Relaxed structures: Cd2Zn4S5Se

In Cd2Zn4S5Se, every Zn atom was replaced by Mg, Cu or Hg. Each began in the structure of Cd2Zn4S5Se, and the atoms and the lattice relaxed within its symmetry.

Cd2Zn4S5Se (P3m1), relaxed in PBEsol (VASP):
{"group": "P3m1", "cell": {"a": 3.908, "c": 19.517}, "sites": [["Cd", "1a", 0, 0, 0.6816], ["Cd", "1b", "1/3", "2/3", 0.501], ["S", "1a", 0, 0, 0.8103], ["S", "1b", "1/3", "2/3", 0.1223], ["S", "1b", "1/3", "2/3", 0.6286], ["S", "1c", "2/3", "1/3", 0.278], ["S", "1c", "2/3", "1/3", 0.9661], ["Se", "1a", 0, 0, 0.4387], ["Zn", "1a", 0, 0, 0.3142], ["Zn", "1b", "1/3", "2/3", 0.0031], ["Zn", "1c", "2/3", "1/3", 0.159], ["Zn", "1c", "2/3", "1/3", 0.8471]]}

Cd2Mg4S5Se (P3m1), relaxed in PBEsol (VASP):
{"group": "P3m1", "cell": {"a": 4.076, "c": 19.898}, "sites": [["Cd", "1a", 0, 0, 0.6748], ["Cd", "1b", "1/3", "2/3", 0.504], ["Mg", "1a", 0, 0, 0.3208], ["Mg", "1b", "1/3", "2/3", 0.0003], ["Mg", "1c", "2/3", "1/3", 0.1599], ["Mg", "1c", "2/3", "1/3", 0.839], ["S", "1a", 0, 0, 0.8021], ["S", "1b", "1/3", "2/3", 0.123], ["S", "1b", "1/3", "2/3", 0.6305], ["S", "1c", "2/3", "1/3", 0.2831], ["S", "1c", "2/3", "1/3", 0.9623], ["Se", "1a", 0, 0, 0.4501]]}

Cd2Cu4S5Se (P3m1), relaxed in PBEsol (VASP):
{"group": "P3m1", "cell": {"a": 3.764, "c": 19.148}, "sites": [["Cd", "1a", 0, 0, 0.6924], ["Cd", "1b", "1/3", "2/3", 0.5017], ["Cu", "1a", 0, 0, 0.3033], ["Cu", "1b", "1/3", "2/3", 0.0036], ["Cu", "1c", "2/3", "1/3", 0.1554], ["Cu", "1c", "2/3", "1/3", 0.8526], ["S", "1a", 0, 0, 0.8208], ["S", "1b", "1/3", "2/3", 0.121], ["S", "1b", "1/3", "2/3", 0.6295], ["S", "1c", "2/3", "1/3", 0.2717], ["S", "1c", "2/3", "1/3", 0.9702], ["Se", "1a", 0, 0, 0.4278]]}

Cd2Hg4S5Se (P3m1), relaxed in PBEsol (VASP):
{"group": "P3m1", "cell": {"a": 4.183, "c": 20.469}, "sites": [["Cd", "1a", 0, 0, 0.6689], ["Cd", "1b", "1/3", "2/3", 0.5069], ["Hg", "1a", 0, 0, 0.329], ["Hg", "1b", "1/3", "2/3", 0.998], ["Hg", "1c", "2/3", "1/3", 0.1635], ["Hg", "1c", "2/3", "1/3", 0.8328], ["S", "1a", 0, 0, 0.7927], ["S", "1b", "1/3", "2/3", 0.1231], ["S", "1b", "1/3", "2/3", 0.6303], ["S", "1c", "2/3", "1/3", 0.2884], ["S", "1c", "2/3", "1/3", 0.9576], ["Se", "1a", 0, 0, 0.4588]]}
